Relaxed structures: TaNbRu2

Hydrostatic pressure was applied to TaNbRu2. The atoms and the lattice relaxed at each pressure.

TaNbRu2 (I4/mmm), unstable to distortion according to a learned potential, relaxed in PBE (VASP):
{"group": "I4/mmm", "cell": {"a": 4.326, "c": 6.827}, "sites": [["Nb", "2b", 0, 0, 0.5], ["Ru", "4d", 0, 0.5, 0.25], ["Ta", "2a", 0, 0, 0]]}

TaNbRu2 (I4/mmm), unstable to distortion according to a learned potential, relaxed in LAK (VASP):
{"group": "I4/mmm", "cell": {"a": 4.388, "c": 6.858}, "sites": [["Nb", "2b", 0, 0, 0.5], ["Ru", "4d", 0, 0.5, 0.25], ["Ta", "2a", 0, 0, 0]]}

TaNbRu2 (I4/mmm), at 2.5 GPa, relaxed in PBE (VASP):
{"group": "I4/mmm", "cell": {"a": 4.312, "c": 6.802}, "sites": [["Nb", "2b", 0, 0, 0.5], ["Ru", "4d", 0, 0.5, 0.25], ["Ta", "2a", 0, 0, 0]]}

TaNbRu2 (I4/mmm), at 5 GPa, relaxed in PBE (VASP):
{"group": "I4/mmm", "cell": {"a": 4.299, "c": 6.779}, "sites": [["Nb", "2b", 0, 0, 0.5], ["Ru", "4d", 0, 0.5, 0.25], ["Ta", "2a", 0, 0, 0]]}

TaNbRu2 (I4/mmm), at 7.5 GPa, relaxed in PBE (VASP):
{"group": "I4/mmm", "cell": {"a": 4.287, "c": 6.756}, "sites": [["Nb", "2b", 0, 0, 0.5], ["Ru", "4d", 0, 0.5, 0.25], ["Ta", "2a", 0, 0, 0]]}

TaNbRu2 (I4/mmm), at 10 GPa, relaxed in PBE (VASP):
{"group": "I4/mmm", "cell": {"a": 4.275, "c": 6.734}, "sites": [["Nb", "2b", 0, 0, 0.5], ["Ru", "4d", 0, 0.5, 0.25], ["Ta", "2a", 0, 0, 0]]}

TaNbRu2 (I4/mmm), at 10 GPa, relaxed in LAK (VASP):
{"group": "I4/mmm", "cell": {"a": 4.336, "c": 6.756}, "sites": [["Nb", "2b", 0, 0, 0.5], ["Ru", "4d", 0, 0.5, 0.25], ["Ta", "2a", 0, 0, 0]]}
